Relaxed structures: Sc6AlN7

In Sc6AlN7, every Sc atom was replaced by Ga, Y or In. Each began in the structure of Sc6AlN7, and the atoms and the lattice relaxed within its symmetry.

Sc6AlN7 (C2/m), relaxed in PBE:
{"group": "C2/m", "cell": {"a": 9.957, "b": 4.48, "c": 7.042, "beta": 98.15}, "sites": [["Al", "2a", 0, 0, 0], ["N", "2b", 0, 0.5, 0], ["N", "4i", 0.0694, 0, 0.7244], ["N", "4i", 0.1426, 0.5, 0.4293], ["N", "4i", 0.2069, 0, 0.1384], ["Sc", "4i", 0.0714, 0.5, 0.7186], ["Sc", "4i", 0.1418, 0, 0.427], ["Sc", "4i", 0.2132, 0.5, 0.1406]]}

Ga6AlN7 (C2/m), held on the lattice of Sc6AlN7, relaxed in PBE:
{"group": "C2/m", "cell": {"a": 9.957, "b": 4.48, "c": 7.042, "beta": 98.15}, "sites": [["Al", "2a", 0, 0, 0], ["Ga", "4i", 0.0854, 0.5, 0.721], ["Ga", "4i", 0.1392, 0, 0.443], ["Ga", "4i", 0.2019, 0.5, 0.1338], ["N", "2b", 0, 0.5, 0], ["N", "4i", 0.0525, 0, 0.7194], ["N", "4i", 0.1549, 0.5, 0.4392], ["N", "4i", 0.215, 0, 0.1215]]}
